Relaxed structures: ScAlO3

In ScAlO3, one Sc atom in 8 (site 2 of 2) was replaced by Ti, Mn or Zr. All runs used one cell of 40 atoms, in which the atoms and the lattice relaxed.

ScAlO3 (R3), relaxed in PBEsol (Quantum ESPRESSO):
{"group": "R3", "cell": {"a": 5.148, "c": 13.506}, "sites": [["Al", "3a", 0, 0, 0.3058], ["Al", "3a", 0, 0, 0.5022], ["O", "9b", 0.0411, 0.3596, 0.2542], ["O", "9b", 0.0645, 0.6945, 0.0756], ["Sc", "3a", 0, 0, 0.7101], ["Sc", "3a", 0, 0, 0.9926]]}

Ti substituting for Sc (site 2 of 2) in ScAlO3 (R3), 1 in 8, spin-polarized, relaxed in PBEsol (Quantum ESPRESSO):
{"group": "R3", "cell": {"a": 10.272, "c": 13.545}, "sites": [["Al", "3a", 0, 0, 0.5009], ["Al", "3a", 0, 0, 0.696], ["Al", "9b", 0.0002, 0.5002, 0.693], ["Al", "9b", 0.1667, 0.8313, 0.8306], ["O", "9b", 0.0201, 0.3413, 0.7456], ["O", "9b", 0.0203, 0.84, 0.7457], ["O", "9b", 0.0313, 0.6843, 0.9235], ["O", "9b", 0.0332, 0.1874, 0.9241], ["O", "9b", 0.1489, 0.0145, 0.5913], ["O", "9b", 0.1527, 0.1439, 0.4128], ["O", "9b", 0.1587, 0.6798, 0.7442], ["O", "9b", 0.1606, 0.4742, 0.9244], ["Sc", "3a", 0, 0, 0.0076], ["Sc", "9b", 0.0004, 0.5002, 0.2904], ["Sc", "9b", 0.0023, 0.5013, 0.0059], ["Ti", "3a", 0, 0, 0.3011]]}

Mn substituting for Sc (site 2 of 2) in ScAlO3 (R3), 1 in 8, spin-polarized, relaxed in PBEsol (Quantum ESPRESSO):
40
Lattice="5.1585 2.9639 -4.5312 5.136 -2.9654 4.5047 0.0126 -5.8936 -4.4946" pbc="T T T"
Al 7.738 -4.418 -6.713
O 4.122 -4.375 -5.569
O 6.901 -3.119 -5.562
O 4.435 -1.341 -5.6
Al 5.147 -2.939 -4.911
Sc 2.589 -4.411 -3.919
Sc 7.725 -4.397 -3.893
Sc 5.154 0.027 -3.931
O 8.507 -6.199 -3.483
O 5.766 -4.278 -3.475
O 0.638 -4.192 -3.471
O 3.703 -2.806 -3.487
O 8.858 -2.789 -3.492
O 5.985 -1.743 -3.509
O 3.216 0.152 -3.481
O 6.257 1.639 -3.48
O 3.42 -6.165 -3.437
Al 5.192 -2.939 -2.26
Al 10.287 -2.902 -2.227
Al 2.553 1.431 -2.23
O 6.801 -2.89 -1.222
O 6.869 -6.088 -1.076
O 1.538 -2.865 -1.068
O 9.469 -1.651 -1.056
O 6.983 0.109 -1.059
O 4.094 -7.3 -1.017
O 4.467 -4.28 -1.043
O 4.344 -1.706 -1.028
O 1.869 0.109 -1.034
Al 7.717 -1.49 -0.398
Al 5.144 -5.903 -0.341
Al 2.563 -1.48 -0.318
Sc 2.575 -4.401 -0.051
Sc 7.704 -4.403 -0.119
Sc 5.147 -0.034 -0.052
Mn 5.121 -2.992 0.387
O 5.938 -4.58 1.023
O 3.17 -2.772 1.033
O 6.205 -1.527 0.994
Sc 5.125 -2.953 4.393

Zr substituting for Sc (site 2 of 2) in ScAlO3 (R3), 1 in 8, spin-polarized, relaxed in PBEsol (Quantum ESPRESSO) (doubtful):
{"group": "R3", "cell": {"a": 10.331, "c": 13.54}, "sites": [["Al", "3a", 0, 0, 0.4994], ["Al", "3a", 0, 0, 0.6941], ["Al", "9b", 0.0032, 0.5012, 0.6944], ["Al", "9b", 0.0035, 0.5023, 0.4977], ["O", "9b", 0.0205, 0.3403, 0.7456], ["O", "9b", 0.0206, 0.8419, 0.746], ["O", "9b", 0.0319, 0.1845, 0.9252], ["O", "9b", 0.0323, 0.6868, 0.9247], ["O", "9b", 0.1474, 0.0132, 0.5907], ["O", "9b", 0.1504, 0.4644, 0.9228], ["O", "9b", 0.1534, 0.1425, 0.4107], ["O", "9b", 0.1593, 0.6799, 0.7473], ["Sc", "3a", 0, 0, 0.0073], ["Sc", "9b", 0.0001, 0.4996, 0.2916], ["Sc", "9b", 0.1669, 0.8321, 0.3401], ["Zr", "3a", 0, 0, 0.2886]]}
